Relaxed structures: Sc4Ir3

Films of Sc4Ir3 with (0001) faces were cut to different thicknesses. Each has the bulk's composition, and bare surfaces. The in-plane lattice was held at the bulk's, and all atoms relaxed.

Sc4Ir3 (R-3m), relaxed in r2SCAN+SOC:
{"group": "R-3m", "cell": {"a": 4.52, "c": 22.053}, "sites": [["Ir", "3a", 0, 0, 0], ["Ir", "6c", 0, 0, 0.2514], ["Sc", "6c", 0, 0, 0.1269], ["Sc", "6c", 0, 0, 0.378]]}

The (0001) surface of Sc4Ir3 (R-3m), 7.3 Å film, relaxed in r2SCAN:
7
Lattice="4.519 0 0 -2.2595 3.9136 0 0 0 18.5521" pbc="T T F"
Sc 2.26 1.305 6.565
Ir 0 0 7.501
Sc 0 2.609 8.325
Ir 2.26 1.305 9.276
Sc 0 0 10.228
Ir 0 2.609 11.051
Sc 2.26 1.305 11.987

The (0001) surface of Sc4Ir3 (R-3m), 7.3 Å film, relaxed in PBEsol:
7
Lattice="4.4906 0 0 -2.2453 3.889 0 0 0 18.5521" pbc="T T F"
Sc 2.245 1.296 6.586
Ir 0 0 7.521
Sc 0 2.593 8.329
Ir 2.245 1.296 9.276
Sc 0 0 10.223
Ir 0 2.593 11.031
Sc 2.245 1.296 11.966

The (0001) surface of Sc4Ir3 (R-3m), 7.3 Å film, relaxed in r2SCAN+SOC:
7
Lattice="4.519 0 0 -2.2595 3.9136 0 0 0 18.5521" pbc="T T F"
Sc 2.26 1.305 6.558
Ir 0 0 7.501
Sc 0 2.609 8.322
Ir 2.26 1.305 9.276
Sc 0 0 10.231
Ir 0 2.609 11.051
Sc 2.26 1.305 11.994

The (0001) surface of Sc4Ir3 (R-3m), 14.6 Å film, relaxed in r2SCAN:
14
Lattice="4.519 0 0 -2.2595 3.9136 0 0 0 25.844" pbc="T T F"
Sc 2.26 1.305 6.538
Ir 0 0 7.473
Sc 0 2.609 8.284
Ir 2.26 1.305 9.219
Sc 0 0 10.214
Ir 0 2.609 11.064
Sc 2.26 1.305 12.051
Sc 0 2.609 13.793
Ir 2.26 1.305 14.78
Sc 0 0 15.63
Ir 0 2.609 16.625
Sc 2.26 1.305 17.56
Ir 0 0 18.371
Sc 0 2.609 19.306

The (0001) surface of Sc4Ir3 (R-3m), 14.6 Å film, relaxed in PBEsol:
14
Lattice="4.4906 0 0 -2.2453 3.889 0 0 0 25.844" pbc="T T F"
Sc 2.245 1.296 6.595
Ir 0 0 7.53
Sc 0 2.593 8.324
Ir 2.245 1.296 9.254
Sc 0 0 10.246
Ir 0 2.593 11.074
Sc 2.245 1.296 12.063
Sc 0 2.593 13.781
Ir 2.245 1.296 14.77
Sc 0 0 15.598
Ir 0 2.593 16.59
Sc 2.245 1.296 17.52
Ir 0 0 18.314
Sc 0 2.593 19.249

The (0001) surface of Sc4Ir3 (R-3m), 14.6 Å film, relaxed in r2SCAN+SOC:
14
Lattice="4.519 0 0 -2.2595 3.9136 0 0 0 25.844" pbc="T T F"
Sc 2.26 1.305 6.539
Ir 0 0 7.478
Sc 0 2.609 8.285
Ir 2.26 1.305 9.223
Sc 0 0 10.221
Ir 0 2.609 11.059
Sc 2.26 1.305 12.056
Sc 0 2.609 13.788
Ir 2.26 1.305 14.785
Sc 0 0 15.623
Ir 0 2.609 16.621
Sc 2.26 1.305 17.559
Ir 0 0 18.366
Sc 0 2.609 19.305

The (0001) surface of Sc4Ir3 (R-3m), 21.9 Å film, relaxed in r2SCAN:
21
Lattice="4.519 0 0 -2.2595 3.9136 0 0 0 33.1359" pbc="T T F"
Sc 2.26 1.305 6.506
Ir 0 0 7.44
Sc 0 2.609 8.25
Ir 2.26 1.305 9.186
Sc 0 0 10.179
Ir 0 2.609 11.028
Sc 2.26 1.305 12.016
Sc 0 2.609 13.768
Ir 2.26 1.305 14.75
Sc 0 0 15.585
Ir 0 2.609 16.568
Sc 2.26 1.305 17.551
Ir 0 0 18.386
Sc 0 2.609 19.368
Sc 0 0 21.12
Ir 0 2.609 22.108
Sc 2.26 1.305 22.957
Ir 0 0 23.95
Sc 0 2.609 24.886
Ir 2.26 1.305 25.696
Sc 0 0 26.63

The (0001) surface of Sc4Ir3 (R-3m), 21.9 Å film, relaxed in PBEsol:
21
Lattice="4.4906 0 0 -2.2453 3.889 0 0 0 33.1359" pbc="T T F"
Sc 2.245 1.296 6.598
Ir 0 0 7.532
Sc 0 2.593 8.326
Ir 2.245 1.296 9.256
Sc 0 0 10.246
Ir 0 2.593 11.073
Sc 2.245 1.296 12.063
Sc 0 2.593 13.793
Ir 2.245 1.296 14.777
Sc 0 0 15.589
Ir 0 2.593 16.568
Sc 2.245 1.296 17.547
Ir 0 0 18.359
Sc 0 2.593 19.343
Sc 0 0 21.073
Ir 0 2.593 22.063
Sc 2.245 1.296 22.89
Ir 0 0 23.88
Sc 0 2.593 24.81
Ir 2.245 1.296 25.604
Sc 0 0 26.538

The (0001) surface of Sc4Ir3 (R-3m), 21.9 Å film, relaxed in r2SCAN+SOC:
21
Lattice="4.519 0 0 -2.2595 3.9136 0 0 0 33.1359" pbc="T T F"
Sc 2.26 1.305 6.508
Ir 0 0 7.447
Sc 0 2.609 8.254
Ir 2.26 1.305 9.192
Sc 0 0 10.189
Ir 0 2.609 11.026
Sc 2.26 1.305 12.024
Sc 0 2.609 13.769
Ir 2.26 1.305 14.758
Sc 0 0 15.583
Ir 0 2.609 16.568
Sc 2.26 1.305 17.553
Ir 0 0 18.378
Sc 0 2.609 19.367
Sc 0 0 21.112
Ir 0 2.609 22.109
Sc 2.26 1.305 22.947
Ir 0 0 23.944
Sc 0 2.609 24.882
Ir 2.26 1.305 25.689
Sc 0 0 26.628
